Magnetic moments of Li2NiF5 (C2/c)

The starting structure is that of Li2CuF5 (P-1), with Cu replaced by Ni.

Method
VASP relaxed the atoms and the lattice in PBE+U, with PBE PAW potentials (Li_sv, F, Ni_pv), a 520 eV cutoff, Gaussian smearing of 0.05 eV, U = 6.2 eV on Ni d and 5×5×4 k-points along the computed cell's own vectors. r2SCAN was run once at that geometry, with no U, from the same starting spins. The spins are collinear and spin–orbit coupling is left out, so no moment has an orbital part. An atom's moment is the part within a sphere round it, so the atoms' moments needn't add up to the cell's. In a test, such moments on V to Ni lay typically 0.2 to 0.4 μB from measured ordered moments. In a test, a search of spin orders like the one below ended with antiparallel spins for three in four known antiferromagnets, and with parallel ones for seven in eight ferromagnets.

Computing times, on virtual CPUs of a shared server
Method | k-points | Work | Runs | Total CPU time
PBE+U (VASP) | 5×5×4 | 1 cell of 16 atoms, relaxed | 15 | 14 h
r2SCAN (VASP) | 5×5×4 | 1 cell of 16 atoms, fixed geometry | 1 | 70 min
A total includes any relaxation, mostly from another method's geometry, and further runs for band edges, spin states, other properties or references, whose cells and meshes can differ.

The PBE+U formation energy is against the pure elements, each relaxed by the same method but with no U on Ni. It includes the fitted corrections of Wang et al. (2021) that the Materials Project uses: −0.462 eV for each F and −2.541 eV for each Ni. In a test on known compounds, such values lay typically 0.05 eV per atom from measured enthalpies, and over 0.18 in one case of ten. It doesn't show whether the crystal is stable against other compounds.

Results
Net spin moment of the 16-atom cell: PBE+U gives 0.00 μB, r2SCAN gives 0.00 μB
Formation energy: PBE+U gives −2.587 eV/atom
Volume: PBE+U gives 10.36 Å³ per atom

In PBE+U the state given has antiparallel spins that cancel, and a gap at the computed k-points. Its spins started with sizes of 1 μB on Ni. The crystal was first relaxed from a start with parallel spins, and one other pattern of signs was then tried at that geometry. That lay 7 meV per atom of Ni below the first state, so it was relaxed in its turn and is the one given. The first had parallel spins, with a net moment of 2.00 μB for this cell. So small a difference leaves the true order open. The same was done from high starting moments on Ni, which ended 6 meV per atom higher, with up to 2.3 μB on Ni. The relaxation kept the symmetry of the atoms and their starting spins. Any distortions of under 0.02 Å were then averaged out. The crystal started in the space group P-1 and ended in C2/c. That change may belong to this one state at 0 K, and need not be seen in a sample.

Structure
The crystal is monoclinic (C2/c). Its 16-atom cell in JSON:
{"lattice_angstrom": [[4.9314, -0.0523, 0.118], [-2.4126, 5.0449, -0.0532], [-0.1897, -2.7989, 6.6876]], "species": ["Li", "Li", "Li", "Li", "F", "F", "F", "F", "F", "F", "F", "F", "F", "F", "Ni", "Ni"], "fractional": [[0.6392, 0.2691, 0.238], [0.6299, 0.2691, 0.738], [0.3701, 0.7309, 0.262], [0.3608, 0.7309, 0.762], [0.7737, 0.1695, 0.4587], [0.9729, 0.6469, 0.8568], [0.674, 0.6469, 0.3568], [0.8047, 0.0, 0.75], [0.3957, 0.1695, 0.9587], [0.6043, 0.8305, 0.0413], [0.1953, 0.0, 0.25], [0.326, 0.3531, 0.6432], [0.0271, 0.3531, 0.1432], [0.2263, 0.8305, 0.5413], [0.0, 0.0, 0.0], [0.0, 0.0, 0.5]]}

Spin moments in μB, in the same order of atoms:
PBE+U: 0.00 0.00 0.00 0.00 0.03 −0.03 0.03 0.00 −0.03 −0.03 0.00 0.03 −0.03 0.03 1.04 −1.04
r2SCAN: 0.00 0.00 0.00 0.00 0.02 −0.02 0.02 0.00 −0.02 −0.02 0.00 0.02 −0.02 0.02 0.91 −0.91